Relaxed structures: ZrWO5

In ZrWO5, every Zr atom was replaced by V, Sn or Hf. Each began in the structure of ZrWO5, and the atoms and the lattice relaxed within its symmetry.

ZrWO5 (I4mm), unstable to distortion according to a learned potential, relaxed in LDA (GPAW):
{"group": "I4mm", "cell": {"a": 5.228, "c": 9.618}, "sites": [["O", "2a", 0, 0, 0.0105], ["O", "8c", 0.2398, 0.2398, 0.2475], ["W", "2a", 0, 0, 0.196], ["Zr", "2a", 0, 0, 0.8037]]}

VWO5 (I4mm), unstable to distortion according to a learned potential, relaxed in LDA (GPAW):
{"group": "I4mm", "cell": {"a": 5.025, "c": 8.812}, "sites": [["O", "2a", 0, 0, 0.9973], ["O", "8c", 0.2478, 0.2478, 0.7514], ["V", "2a", 0, 0, 0.7972], ["W", "2a", 0, 0, 0.2001]]}

SnWO5 (I4mm), unstable to distortion according to a learned potential, relaxed in LDA (GPAW):
{"group": "I4mm", "cell": {"a": 5.231, "c": 9.181}, "sites": [["O", "2a", 0, 0, 0.0088], ["O", "8c", 0.241, 0.241, 0.2492], ["Sn", "2a", 0, 0, 0.7932], ["W", "2a", 0, 0, 0.2011]]}

HfWO5 (I4mm), unstable to distortion according to a learned potential, relaxed in LDA (GPAW):
{"group": "I4mm", "cell": {"a": 5.227, "c": 9.571}, "sites": [["Hf", "2a", 0, 0, 0.8036], ["O", "2a", 0, 0, 0.0098], ["O", "8c", 0.2399, 0.2399, 0.2475], ["W", "2a", 0, 0, 0.1965]]}

VWO5 (I4mm), held on the lattice of ZrWO5, relaxed in LDA (GPAW):
{"group": "I4mm", "cell": {"a": 5.228, "c": 9.619}, "sites": [["O", "2a", 0, 0, 0.0049], ["O", "8c", 0.2497, 0.2497, 0.2498], ["V", "2a", 0, 0, 0.7997], ["W", "2a", 0, 0, 0.1963]]}
